Monoclinic La3LiAu2O6 from first principles

La3LiAu2O6 was derived from La3AgCu2O6 (C2/m; itself made from LaCuO2 by substitution) by replacing Cu by Au, then replacing Ag by Li.

How was it computed?
PBEsol: plane-wave DFT (VASP), gave the structure
MACE-MPA-0: machine-learned potential, relaxed for itself
LAK: meta-GGA DFT (VASP), at the PBEsol geometry

Computing times, on virtual CPUs of a shared server
Method | k-points | One run
PBEsol (VASP) | 5×5×5 | 3.6 min on 4 CPUs
LAK (VASP) | 5×5×5 | 6.1 min on 4 CPUs
MACE-MPA-0 | n/a | under 1 s on 1 CPU
One run is the wall time to compute the 12-atom cell from scratch, at fixed geometry with those k-points, plus any analysis of its bands, orbitals and charges, which differs between methods.

What does the calculation predict?
Band gap (eV): PBEsol gives 2.77, LAK gives 3.19
Formation energy (eV/atom): PBEsol gives −2.432, MACE-MPA-0 gives −2.537
Volume per atom (Å³): PBEsol gives 18.56, MACE-MPA-0 gives 19.20
Bulk modulus (GPa): MACE-MPA-0 gives 82

In PBEsol the gap is indirect; the valence edge is mainly O p and Au d.

What is known of its stability?
At 0 K, MACE-MPA-0 finds no imaginary vibration at the zone centre.

Where are the atoms?
The crystal is monoclinic (C2/m). Its primitive cell in fractional coordinates:
a, b, c = 6.599, 6.599, 6.319 Å; α, β, γ = 100.18°, 100.18°, 120.08°
O 0.5579 0.2232 0.6651
O 0.7768 0.4421 0.3349
O 0.2232 0.5579 0.6651
O 0.4421 0.7768 0.3349
O 0.8953 0.8953 0.6833
O 0.1047 0.1047 0.3167
Au 0.6669 0.3331 0
Au 0.3331 0.6669 0
Li 0 0 0
La 0.1607 0.8393 0.5
La 0.8393 0.1607 0.5
La 0.5 0.5 0.5

La has 6 O at 2.40 to 2.45 Å.